Relaxed structures: Cd2Be4Se3Te3

Biaxial strain was applied to Cd2Be4Se3Te3 in the (0001) plane. Positive strain is tensile. Indices refer to the conventional cell of the ordered crystal (P3m1). The atoms and the rest of the lattice relaxed, so that the only stress is the imposed one.

Cd2Be4Se3Te3 (P3m1), relaxed in HSE06 (VASP):
{"group": "P3m1", "cell": {"a": 4.015, "c": 20.163}, "sites": [["Be", "1b", "1/3", "2/3", 0.4297], ["Be", "1b", "1/3", "2/3", 0.9181], ["Be", "1c", "2/3", "1/3", 0.0602], ["Be", "1c", "2/3", "1/3", 0.5897], ["Cd", "1a", 0, 0, 0.2386], ["Cd", "1a", 0, 0, 0.7518], ["Se", "1a", 0, 0, 0.6213], ["Se", "1b", "1/3", "2/3", 0.8094], ["Se", "1c", "2/3", "1/3", 0.9505], ["Te", "1a", 0, 0, 0.101], ["Te", "1b", "1/3", "2/3", 0.3103], ["Te", "1c", "2/3", "1/3", 0.4694]]}

Cd2Be4Se3Te3 (P3m1), relaxed in GAM (VASP):
{"group": "P3m1", "cell": {"a": 4.123, "c": 20.558}, "sites": [["Be", "1b", "1/3", "2/3", 0.4296], ["Be", "1b", "1/3", "2/3", 0.9176], ["Be", "1c", "2/3", "1/3", 0.0604], ["Be", "1c", "2/3", "1/3", 0.5888], ["Cd", "1a", 0, 0, 0.24], ["Cd", "1a", 0, 0, 0.7526], ["Se", "1a", 0, 0, 0.6208], ["Se", "1b", "1/3", "2/3", 0.8093], ["Se", "1c", "2/3", "1/3", 0.9506], ["Te", "1a", 0, 0, 0.1009], ["Te", "1b", "1/3", "2/3", 0.3104], ["Te", "1c", "2/3", "1/3", 0.4689]]}

Cd2Be4Se3Te3 (P3m1), +0.8% biaxial strain in the (0001) plane, relaxed in HSE06 (VASP):
{"group": "P3m1", "cell": {"a": 4.048, "c": 20.083}, "sites": [["Be", "1b", "1/3", "2/3", 0.4298], ["Be", "1b", "1/3", "2/3", 0.918], ["Be", "1c", "2/3", "1/3", 0.0604], ["Be", "1c", "2/3", "1/3", 0.5899], ["Cd", "1a", 0, 0, 0.2391], ["Cd", "1a", 0, 0, 0.7524], ["Se", "1a", 0, 0, 0.6213], ["Se", "1b", "1/3", "2/3", 0.8089], ["Se", "1c", "2/3", "1/3", 0.9502], ["Te", "1a", 0, 0, 0.1008], ["Te", "1b", "1/3", "2/3", 0.3099], ["Te", "1c", "2/3", "1/3", 0.4692]]}

Cd2Be4Se3Te3 (P3m1), +0.8% biaxial strain in the (0001) plane, relaxed in PBEsol (GPAW):
{"group": "P3m1", "cell": {"a": 4.025, "c": 19.926}, "sites": [["Be", "1b", "1/3", "2/3", 0.4295], ["Be", "1b", "1/3", "2/3", 0.9182], ["Be", "1c", "2/3", "1/3", 0.0612], ["Be", "1c", "2/3", "1/3", 0.5908], ["Cd", "1a", 0, 0, 0.2389], ["Cd", "1a", 0, 0, 0.7522], ["Se", "1a", 0, 0, 0.6214], ["Se", "1b", "1/3", "2/3", 0.8081], ["Se", "1c", "2/3", "1/3", 0.9499], ["Te", "1a", 0, 0, 0.1015], ["Te", "1b", "1/3", "2/3", 0.309], ["Te", "1c", "2/3", "1/3", 0.4691]]}

Cd2Be4Se3Te3 (P3m1), +0.8% biaxial strain in the (0001) plane, relaxed in r2SCAN (VASP):
{"group": "P3m1", "cell": {"a": 4.062, "c": 20.126}, "sites": [["Be", "1b", "1/3", "2/3", 0.4296], ["Be", "1b", "1/3", "2/3", 0.9176], ["Be", "1c", "2/3", "1/3", 0.0604], ["Be", "1c", "2/3", "1/3", 0.5903], ["Cd", "1a", 0, 0, 0.239], ["Cd", "1a", 0, 0, 0.7525], ["Se", "1a", 0, 0, 0.6218], ["Se", "1b", "1/3", "2/3", 0.8086], ["Se", "1c", "2/3", "1/3", 0.9501], ["Te", "1a", 0, 0, 0.1011], ["Te", "1b", "1/3", "2/3", 0.3095], ["Te", "1c", "2/3", "1/3", 0.4694]]}

Cd2Be4Se3Te3 (P3m1), +0.8% biaxial strain in the (0001) plane, relaxed in GAM (VASP):
{"group": "P3m1", "cell": {"a": 4.156, "c": 20.481}, "sites": [["Be", "1b", "1/3", "2/3", 0.4297], ["Be", "1b", "1/3", "2/3", 0.9174], ["Be", "1c", "2/3", "1/3", 0.0606], ["Be", "1c", "2/3", "1/3", 0.589], ["Cd", "1a", 0, 0, 0.2405], ["Cd", "1a", 0, 0, 0.7531], ["Se", "1a", 0, 0, 0.6209], ["Se", "1b", "1/3", "2/3", 0.8089], ["Se", "1c", "2/3", "1/3", 0.9504], ["Te", "1a", 0, 0, 0.1008], ["Te", "1b", "1/3", "2/3", 0.31], ["Te", "1c", "2/3", "1/3", 0.4687]]}

Cd2Be4Se3Te3 (P3m1), +1.6% biaxial strain in the (0001) plane, relaxed in HSE06 (VASP):
{"group": "P3m1", "cell": {"a": 4.08, "c": 20.004}, "sites": [["Be", "1b", "1/3", "2/3", 0.4299], ["Be", "1b", "1/3", "2/3", 0.9179], ["Be", "1c", "2/3", "1/3", 0.0606], ["Be", "1c", "2/3", "1/3", 0.5901], ["Cd", "1a", 0, 0, 0.2396], ["Cd", "1a", 0, 0, 0.753], ["Se", "1a", 0, 0, 0.6213], ["Se", "1b", "1/3", "2/3", 0.8085], ["Se", "1c", "2/3", "1/3", 0.95], ["Te", "1a", 0, 0, 0.1007], ["Te", "1b", "1/3", "2/3", 0.3095], ["Te", "1c", "2/3", "1/3", 0.469]]}

Cd2Be4Se3Te3 (P3m1), +1.6% biaxial strain in the (0001) plane, relaxed in PBEsol (GPAW):
{"group": "P3m1", "cell": {"a": 4.057, "c": 19.84}, "sites": [["Be", "1b", "1/3", "2/3", 0.4297], ["Be", "1b", "1/3", "2/3", 0.9182], ["Be", "1c", "2/3", "1/3", 0.0614], ["Be", "1c", "2/3", "1/3", 0.591], ["Cd", "1a", 0, 0, 0.2395], ["Cd", "1a", 0, 0, 0.7528], ["Se", "1a", 0, 0, 0.6214], ["Se", "1b", "1/3", "2/3", 0.8076], ["Se", "1c", "2/3", "1/3", 0.9497], ["Te", "1a", 0, 0, 0.1013], ["Te", "1b", "1/3", "2/3", 0.3086], ["Te", "1c", "2/3", "1/3", 0.4688]]}

Cd2Be4Se3Te3 (P3m1), +1.6% biaxial strain in the (0001) plane, relaxed in r2SCAN (VASP):
{"group": "P3m1", "cell": {"a": 4.094, "c": 20.045}, "sites": [["Be", "1b", "1/3", "2/3", 0.4298], ["Be", "1b", "1/3", "2/3", 0.9175], ["Be", "1c", "2/3", "1/3", 0.0606], ["Be", "1c", "2/3", "1/3", 0.5905], ["Cd", "1a", 0, 0, 0.2395], ["Cd", "1a", 0, 0, 0.7531], ["Se", "1a", 0, 0, 0.6217], ["Se", "1b", "1/3", "2/3", 0.8082], ["Se", "1c", "2/3", "1/3", 0.9498], ["Te", "1a", 0, 0, 0.101], ["Te", "1b", "1/3", "2/3", 0.3091], ["Te", "1c", "2/3", "1/3", 0.4692]]}

Cd2Be4Se3Te3 (P3m1), +1.6% biaxial strain in the (0001) plane, relaxed in GAM (VASP):
{"group": "P3m1", "cell": {"a": 4.189, "c": 20.406}, "sites": [["Be", "1b", "1/3", "2/3", 0.4297], ["Be", "1b", "1/3", "2/3", 0.9173], ["Be", "1c", "2/3", "1/3", 0.0608], ["Be", "1c", "2/3", "1/3", 0.5891], ["Cd", "1a", 0, 0, 0.2409], ["Cd", "1a", 0, 0, 0.7536], ["Se", "1a", 0, 0, 0.6209], ["Se", "1b", "1/3", "2/3", 0.8085], ["Se", "1c", "2/3", "1/3", 0.9503], ["Te", "1a", 0, 0, 0.1007], ["Te", "1b", "1/3", "2/3", 0.3096], ["Te", "1c", "2/3", "1/3", 0.4685]]}

Cd2Be4Se3Te3 (P3m1), +2.4% biaxial strain in the (0001) plane, relaxed in HSE06 (VASP):
{"group": "P3m1", "cell": {"a": 4.112, "c": 19.925}, "sites": [["Be", "1b", "1/3", "2/3", 0.43], ["Be", "1b", "1/3", "2/3", 0.9178], ["Be", "1c", "2/3", "1/3", 0.0608], ["Be", "1c", "2/3", "1/3", 0.5902], ["Cd", "1a", 0, 0, 0.2401], ["Cd", "1a", 0, 0, 0.7536], ["Se", "1a", 0, 0, 0.6213], ["Se", "1b", "1/3", "2/3", 0.808], ["Se", "1c", "2/3", "1/3", 0.9498], ["Te", "1a", 0, 0, 0.1006], ["Te", "1b", "1/3", "2/3", 0.3091], ["Te", "1c", "2/3", "1/3", 0.4687]]}

Cd2Be4Se3Te3 (P3m1), +2.4% biaxial strain in the (0001) plane, relaxed in PBEsol (GPAW):
{"group": "P3m1", "cell": {"a": 4.089, "c": 19.755}, "sites": [["Be", "1b", "1/3", "2/3", 0.4298], ["Be", "1b", "1/3", "2/3", 0.9181], ["Be", "1c", "2/3", "1/3", 0.0616], ["Be", "1c", "2/3", "1/3", 0.5912], ["Cd", "1a", 0, 0, 0.2401], ["Cd", "1a", 0, 0, 0.7534], ["Se", "1a", 0, 0, 0.6213], ["Se", "1b", "1/3", "2/3", 0.8071], ["Se", "1c", "2/3", "1/3", 0.9494], ["Te", "1a", 0, 0, 0.1012], ["Te", "1b", "1/3", "2/3", 0.3081], ["Te", "1c", "2/3", "1/3", 0.4686]]}

Cd2Be4Se3Te3 (P3m1), +2.4% biaxial strain in the (0001) plane, relaxed in r2SCAN (VASP):
{"group": "P3m1", "cell": {"a": 4.126, "c": 19.965}, "sites": [["Be", "1b", "1/3", "2/3", 0.4299], ["Be", "1b", "1/3", "2/3", 0.9174], ["Be", "1c", "2/3", "1/3", 0.0608], ["Be", "1c", "2/3", "1/3", 0.5907], ["Cd", "1a", 0, 0, 0.2401], ["Cd", "1a", 0, 0, 0.7537], ["Se", "1a", 0, 0, 0.6217], ["Se", "1b", "1/3", "2/3", 0.8077], ["Se", "1c", "2/3", "1/3", 0.9496], ["Te", "1a", 0, 0, 0.1009], ["Te", "1b", "1/3", "2/3", 0.3087], ["Te", "1c", "2/3", "1/3", 0.469]]}

Cd2Be4Se3Te3 (P3m1), +2.4% biaxial strain in the (0001) plane, relaxed in GAM (VASP):
{"group": "P3m1", "cell": {"a": 4.222, "c": 20.333}, "sites": [["Be", "1b", "1/3", "2/3", 0.4298], ["Be", "1b", "1/3", "2/3", 0.9172], ["Be", "1c", "2/3", "1/3", 0.061], ["Be", "1c", "2/3", "1/3", 0.5892], ["Cd", "1a", 0, 0, 0.2413], ["Cd", "1a", 0, 0, 0.754], ["Se", "1a", 0, 0, 0.6209], ["Se", "1b", "1/3", "2/3", 0.8082], ["Se", "1c", "2/3", "1/3", 0.9502], ["Te", "1a", 0, 0, 0.1006], ["Te", "1b", "1/3", "2/3", 0.3092], ["Te", "1c", "2/3", "1/3", 0.4684]]}

Cd2Be4Se3Te3 (P3m1), +2.4% biaxial strain in the (0001) plane, other dimensions held, relaxed in HSE06 (VASP):
{"group": "P3m1", "cell": {"a": 4.112, "c": 20.161}, "sites": [["Be", "1b", "1/3", "2/3", 0.4296], ["Be", "1b", "1/3", "2/3", 0.9175], ["Be", "1c", "2/3", "1/3", 0.0605], ["Be", "1c", "2/3", "1/3", 0.5898], ["Cd", "1a", 0, 0, 0.24], ["Cd", "1a", 0, 0, 0.7534], ["Se", "1a", 0, 0, 0.6216], ["Se", "1b", "1/3", "2/3", 0.8084], ["Se", "1c", "2/3", "1/3", 0.9502], ["Te", "1a", 0, 0, 0.1009], ["Te", "1b", "1/3", "2/3", 0.3092], ["Te", "1c", "2/3", "1/3", 0.4689]]}

Cd2Be4Se3Te3 (P3m1), +2.4% biaxial strain in the (0001) plane, other dimensions held, relaxed in PBEsol (GPAW):
{"group": "P3m1", "cell": {"a": 4.089, "c": 20.012}, "sites": [["Be", "1b", "1/3", "2/3", 0.4293], ["Be", "1b", "1/3", "2/3", 0.9178], ["Be", "1c", "2/3", "1/3", 0.0614], ["Be", "1c", "2/3", "1/3", 0.5907], ["Cd", "1a", 0, 0, 0.2399], ["Cd", "1a", 0, 0, 0.7532], ["Se", "1a", 0, 0, 0.6218], ["Se", "1b", "1/3", "2/3", 0.8075], ["Se", "1c", "2/3", "1/3", 0.9499], ["Te", "1a", 0, 0, 0.1016], ["Te", "1b", "1/3", "2/3", 0.3083], ["Te", "1c", "2/3", "1/3", 0.4687]]}

Cd2Be4Se3Te3 (P3m1), +2.4% biaxial strain in the (0001) plane, other dimensions held, relaxed in r2SCAN (VASP):
{"group": "P3m1", "cell": {"a": 4.126, "c": 20.207}, "sites": [["Be", "1b", "1/3", "2/3", 0.4294], ["Be", "1b", "1/3", "2/3", 0.9171], ["Be", "1c", "2/3", "1/3", 0.0606], ["Be", "1c", "2/3", "1/3", 0.5902], ["Cd", "1a", 0, 0, 0.2399], ["Cd", "1a", 0, 0, 0.7535], ["Se", "1a", 0, 0, 0.6221], ["Se", "1b", "1/3", "2/3", 0.8081], ["Se", "1c", "2/3", "1/3", 0.9501], ["Te", "1a", 0, 0, 0.1012], ["Te", "1b", "1/3", "2/3", 0.3088], ["Te", "1c", "2/3", "1/3", 0.4691]]}

Cd2Be4Se3Te3 (P3m1), +2.4% biaxial strain in the (0001) plane, other dimensions held, relaxed in GAM (VASP):
{"group": "P3m1", "cell": {"a": 4.222, "c": 20.558}, "sites": [["Be", "1b", "1/3", "2/3", 0.4295], ["Be", "1b", "1/3", "2/3", 0.917], ["Be", "1c", "2/3", "1/3", 0.0607], ["Be", "1c", "2/3", "1/3", 0.5888], ["Cd", "1a", 0, 0, 0.2412], ["Cd", "1a", 0, 0, 0.7538], ["Se", "1a", 0, 0, 0.6211], ["Se", "1b", "1/3", "2/3", 0.8085], ["Se", "1c", "2/3", "1/3", 0.9505], ["Te", "1a", 0, 0, 0.1009], ["Te", "1b", "1/3", "2/3", 0.3094], ["Te", "1c", "2/3", "1/3", 0.4685]]}
